Relaxed structures: Lu2Si2O7

In Lu2Si2O7, a fraction x of the Si atoms was replaced by Ge. Every composition used one cell of 11 atoms with 2 of these sites, and the atoms and the lattice relaxed.

Lu2Si2O7 (C2/m), relaxed in r2SCAN (VASP):
{"group": "C2/m", "cell": {"a": 6.769, "b": 8.855, "c": 4.734, "beta": 102.03}, "sites": [["Lu", "4g", 0, 0.3077, 0], ["O", "2c", 0, 0, 0.5], ["O", "4i", 0.1159, 0.5, 0.285], ["O", "8j", 0.2362, 0.1513, 0.22], ["Si", "4i", 0.2197, 0, 0.4114]]}

Lu2Si2O7 (C2/m), relaxed in r2SCAN-L (VASP):
{"group": "C2/m", "cell": {"a": 6.774, "b": 8.856, "c": 4.731, "beta": 102.04}, "sites": [["Lu", "4g", 0, 0.3076, 0], ["O", "2c", 0, 0, 0.5], ["O", "4i", 0.1158, 0.5, 0.2847], ["O", "8j", 0.2362, 0.1515, 0.2199], ["Si", "4i", 0.2197, 0, 0.4114]]}

Lu2SiGeO7 (Cm), relaxed in r2SCAN-L (VASP):
{"group": "Cm", "cell": {"a": 6.835, "b": 8.939, "c": 4.841, "beta": 102.13}, "sites": [["Ge", "2a", 0.2261, 0, 0.4089], ["Lu", "4b", 0.0016, 0.3066, 0.9984], ["O", "2a", 0.1045, 0.5, 0.2937], ["O", "2a", 0.3899, 0, 0.7369], ["O", "2a", 0.488, 0.5, 0.4897], ["O", "4b", 0.2424, 0.1625, 0.213], ["O", "4b", 0.2644, 0.3496, 0.7799], ["Si", "2a", 0.2746, 0.5, 0.588]]}

Lu2Ge2O7 (C2/m), relaxed in r2SCAN (VASP):
{"group": "C2/m", "cell": {"a": 6.878, "b": 9.02, "c": 4.959, "beta": 102.28}, "sites": [["Ge", "4i", 0.2312, 0, 0.4086], ["Lu", "4g", 0, 0.307, 0], ["O", "2c", 0, 0, 0.5], ["O", "4i", 0.0977, 0.5, 0.2746], ["O", "8j", 0.24, 0.1605, 0.2114]]}

Lu2Ge2O7 (C2/m), relaxed in PBEsol (VASP):
{"group": "C2/m", "cell": {"a": 6.84, "b": 9.0, "c": 4.961, "beta": 102.26}, "sites": [["Ge", "4i", 0.2326, 0, 0.4078], ["Lu", "4g", 0, 0.307, 0], ["O", "2c", 0, 0, 0.5], ["O", "4i", 0.0948, 0.5, 0.2744], ["O", "8j", 0.2399, 0.1615, 0.2101]]}
